Relaxed structures from a DFT study of 2H-MoTe2 (P63/mmc) with Nb on 3.12% of the Mo sites (4.1×10²⁰ cm⁻³); bulk layered crystal, periodic array of neutral dopants, at the undoped r2SCAN+rVV10 lattice

They can include metastable forms, forms that only their symmetry keeps from distorting, and reference structures, such as a clean host or a free molecule. Many lattices were held, and may come from another functional.

A doped cell (31 Mo, 1 Nb and 64 Te atoms), relaxed in r2SCAN+rVV10 on the undoped crystal's lattice:
96
Lattice="7.0844 -12.2706 0 -7.0844 -12.2706 0 0 0 -14.1809" pbc="T T T"
Te 0 -20.412 -12.457
Te -5.28 -11.267 -12.457
Te 5.28 -11.267 -12.457
Te -1.773 -17.374 -12.435
Te 1.773 -17.374 -12.435
Te -3.535 -14.322 -12.435
Te 0 -14.316 -12.432
Te 3.535 -14.322 -12.435
Te -1.762 -11.251 -12.435
Te 1.762 -11.251 -12.435
Te -3.548 -8.184 -12.422
Te 0 -8.18 -12.429
Te 3.548 -8.184 -12.422
Te -1.771 -5.113 -12.429
Te 1.771 -5.113 -12.429
Te 0 -2.038 -12.422
Nb 0 -22.496 -10.636
Mo -1.77 -19.405 -10.636
Mo 1.77 -19.405 -10.636
Mo -3.539 -16.359 -10.636
Mo 0 -16.359 -10.636
Mo 3.539 -16.359 -10.636
Mo -5.292 -13.304 -10.636
Mo -1.77 -13.294 -10.636
Mo 1.77 -13.294 -10.636
Mo 5.292 -13.304 -10.636
Mo -3.522 -10.238 -10.636
Mo 0 -10.229 -10.636
Mo 3.522 -10.238 -10.636
Mo -1.773 -7.159 -10.636
Mo 1.773 -7.159 -10.636
Mo 0 -4.088 -10.636
Te 0 -20.412 -8.814
Te -1.773 -17.374 -8.836
Te 1.773 -17.374 -8.836
Te -3.535 -14.322 -8.836
Te 0 -14.316 -8.84
Te 3.535 -14.322 -8.836
Te -5.28 -11.267 -8.814
Te -1.762 -11.251 -8.836
Te 1.762 -11.251 -8.836
Te 5.28 -11.267 -8.814
Te -3.548 -8.184 -8.849
Te 0 -8.18 -8.843
Te 3.548 -8.184 -8.849
Te -1.771 -5.113 -8.843
Te 1.771 -5.113 -8.843
Te 0 -2.038 -8.849
Te 0 -22.496 -5.343
Te -1.772 -19.428 -5.342
Te 1.772 -19.428 -5.342
Te -3.543 -16.361 -5.342
Te 0 -16.361 -5.342
Te 3.543 -16.361 -5.342
Te -5.314 -13.294 -5.342
Te -1.771 -13.293 -5.342
Te 1.771 -13.293 -5.342
Te 5.314 -13.294 -5.342
Te -3.542 -10.225 -5.342
Te 0 -10.225 -5.342
Te 3.542 -10.225 -5.342
Te -1.771 -7.158 -5.343
Te 1.771 -7.158 -5.343
Te 0 -4.09 -5.343
Mo 0 -20.451 -3.545
Mo -1.771 -17.383 -3.545
Mo 1.771 -17.383 -3.545
Mo -3.543 -14.316 -3.545
Mo 0 -14.316 -3.545
Mo 3.543 -14.316 -3.545
Mo -5.313 -11.248 -3.545
Mo -1.771 -11.248 -3.545
Mo 1.771 -11.248 -3.545
Mo 5.313 -11.248 -3.545
Mo -3.541 -8.18 -3.545
Mo 0 -8.18 -3.545
Mo 3.541 -8.18 -3.545
Mo -1.771 -5.113 -3.545
Mo 1.771 -5.113 -3.545
Mo 0 -2.046 -3.545
Te 0 -22.496 -1.747
Te -1.772 -19.428 -1.749
Te 1.772 -19.428 -1.749
Te -3.543 -16.361 -1.749
Te 0 -16.361 -1.749
Te 3.543 -16.361 -1.749
Te -5.314 -13.294 -1.749
Te -1.771 -13.293 -1.749
Te 1.771 -13.293 -1.749
Te 5.314 -13.294 -1.749
Te -3.542 -10.225 -1.749
Te 0 -10.225 -1.749
Te 3.542 -10.225 -1.749
Te -1.771 -7.158 -1.748
Te 1.771 -7.158 -1.748
Te 0 -4.09 -1.748
